Computed properties of Sc4PtIn3 (P4/mmm)

The starting structure is a calculated one from the Alexandria database (agm005919314).

Method
We optimised the atoms and lattice with plane-wave r2SCAN in our DFT code, keeping the symmetry. We then ran the hybrid HSE06 (our DFT code) on the result. For comparison we relaxed it with PBEsol (our DFT code) and the machine-learned potential MACE-MPA-0.

Computing times, on virtual CPUs of a shared AMD EPYC server
Method | k-points | One run
r2SCAN (our DFT code) | 11×11×2 | 49 s on 1 CPU
r2SCAN (VASP) | 11×11×2 | not given
PBEsol (our DFT code) | 11×11×2 | 36 s on 1 CPU
r2SCAN+SOC (our DFT code) | 11×11×2 | 45 s on 2 CPUs
HSE06 (our DFT code) | 10×10×2 | 40 s on 6 CPUs
MACE-MPA-0 | n/a | under 1 s on 1 CPU
One run is the wall time to compute the 8-atom cell from scratch, at fixed geometry with those k-points, plus any analysis of its bands, orbitals and charges, which differs between methods.

HSE06 tends to make a metal's bands too wide and its moments too large, so a GGA is often nearer to measurement. The density of states is a broadened average over interpolated bands, and can be 20% or more from the value at the Fermi level itself.

Structure
The crystal is tetragonal (P4/mmm). Its primitive cell in extended XYZ format, in Å:
8
Lattice="3.2538 0 0 0 3.2538 0 0 0 16.0322" pbc="T T T"
Sc 0 0 1.643
Sc 0 0 14.389
Sc 0 0 5.902
Sc 0 0 10.13
In 1.627 1.627 8.016
In 1.627 1.627 3.802
In 1.627 1.627 12.23
Pt 1.627 1.627 0

Properties
Property | r2SCAN | HSE06 | PBEsol | MACE-MPA-0
Formation energy (eV/atom) | −0.746 | n/a | −0.680 | −0.638
Volume per atom (Å³) | 21.22 | n/a | 20.60 | 21.59
Bulk modulus (GPa) | n/a | n/a | 81 | 67
Density of states at E_F (states/eV per atom) | 0.71 | 0.52 | 0.79 | n/a
Highest phonon at Γ (cm⁻¹) | n/a | n/a | 228 | 210

It has no band gap in r2SCAN, and the states at the Fermi level are mainly Sc d. It has none in HSE06 either.

Stability
At 0 K, PBEsol finds no imaginary vibration at the zone centre, though MACE-MPA-0 finds a vibration that is very soft or unstable.